Tetragonal Zr4FeP from first principles

The starting structure is that of Zr4CoP (P4/mcc), with Co replaced by Fe.

VASP relaxed the atoms and the lattice in PBE, with PBE PAW potentials (P, Fe_pv, Zr_sv), a 520 eV cutoff, Gaussian smearing of 0.1 eV and 4×4×5 k-points along the computed cell's own vectors. The spins are collinear and spin–orbit coupling is left out, so no moment has an orbital part. An atom's moment is the part within a sphere round it, so the atoms' moments needn't add up to the cell's.

Computing times, on virtual CPUs of a shared Intel Xeon server
Method | k-points | Work | Runs | Total CPU time
PBE (VASP) | 4×4×5 | 1 cell of 12 atoms, relaxed | 6 | 7.2 h
A total includes any relaxation, mostly from another method's geometry, and further runs for band edges, spin states, other properties or references, whose cells and meshes can differ.

The PBE formation energy is against the pure elements, each relaxed by the same method, and has no fitted corrections. In a test on known compounds, such values lay typically 0.05 eV per atom from measured enthalpies, and over 0.18 in one case of ten. It doesn't show whether the crystal is stable against other compounds.

The crystal is tetragonal, P4/mcc (No. 124), with a = 6.371 Å, c = 5.539 Å. These and the sites are of the conventional cell, and the computed one has 12 atoms.

Element | Site | Position | Spin moment in PBE (μB)
P | 2c | 1/2, 1/2, 1/4 | 0.00
Fe | 2a | 0, 0, 1/4 | 0.00
Zr | 8m | 0.1601, 0.3267, 0 | 0.00

Property | Method and value
Net spin moment of the 12-atom cell | PBE gives 0.00 μB
Formation energy | PBE gives −0.564 eV/atom
Volume | PBE gives 18.73 Å³ per atom

In PBE the state given has no atom with a moment of 0.1 μB or more, and no gap or one of under 0.1 eV. Its spins started with sizes of 3 μB on Fe. The crystal was first relaxed from a start with parallel spins, and two other patterns of signs were then tried at that geometry. Both ended with much the same moments as the first. An order that wasn't tried may lie lower. The relaxation kept the symmetry of the atoms and their starting spins. Any distortions of under 0.02 Å were then averaged out.